Monoclinic LiAg3Cu2P2S8 from first principles

LiAg3Cu2P2S8 was built from Ag2CuPS4 (I-4) by rearranging the Cu and Ag atoms into a pattern of space group Aem2, then replacing 25% of the Ag by Li in an ordered pattern.

Structure relaxed by HSE06 in the program VASP. Relaxed separately: r2SCAN (VASP) and the machine-learned potential PET-OMat-S+D3(BJ).

Computing times, on virtual CPUs of a shared Intel Xeon server
Method | k-points | One run
HSE06 (VASP) | 3×3×2 | 8.5 min on 16 CPUs
r2SCAN (VASP) | 4×4×3 | 4.5 min on 8 CPUs
SCAN (VASP) | 4×4×3 | 6.8 min on 4 CPUs
SCAN+rVV10 (VASP) | 4×4×3 | 6.6 min on 6 CPUs
sX-LDA (VASP) | 2×2×2 | 5.4 min on 8 CPUs
PET-OMat-S+D3(BJ) | n/a | under 1 s on 1 CPU
One run is the wall time to compute the 16-atom cell from scratch, at fixed geometry with those k-points, plus any analysis of its bands, orbitals and charges, which differs between methods. Semilocal runs correct the energies, forces and stresses of HSE06 (VASP) for a coarse k-mesh, and a single run's time leaves them out.

The formation energy's elemental references include orthorhombic P and the S8 molecule. The HSE06 k-mesh is coarse, which can put its gap about 0.05 eV off.

Property | Method and value
Band gap (eV) | HSE06 gives 2.68, r2SCAN gives 1.80
Formation energy (eV/atom) | HSE06 gives −0.443, r2SCAN gives −0.451, PET-OMat-S+D3(BJ) gives −0.418
Volume per atom (Å³) | HSE06 gives 19.82, r2SCAN gives 19.45, PET-OMat-S+D3(BJ) gives 18.82
Bulk modulus (GPa) | PET-OMat-S+D3(BJ) gives 63

At 0 K, PET-OMat-S+D3(BJ) finds no imaginary vibration in a supercell of 64 atoms. Its HSE06 energy of mixing from Ag2CuPS4 and Li2CuPS4 in the Aem2 structure is −4 meV/atom.

The crystal is monoclinic (C2). Its primitive cell in extended XYZ format, in Å:
16
Lattice="-2.7816 2.7973 -5.0373 2.7816 -2.7973 -5.0373 -5.6263 -5.6583 0" pbc="T T T"
P -5.64 -2.926 -7.553
P 0.014 -2.732 -7.553
S -4.022 -6.848 -3.802
S -4.014 -1.102 -3.632
S -4.024 -4.557 -1.288
S -1.11 -1.499 -6.366
S -1.613 -4.556 -3.632
S -1.604 1.19 -3.802
S -4.516 -4.159 -6.366
S -1.602 -1.101 -1.288
Cu 0 0 -4.979
Cu 0 0 -10.072
Li -2.813 -2.829 -0.082
Ag -2.813 -2.829 -5.045
Ag -5.563 -2.906 -2.53
Ag -0.064 -2.752 -2.53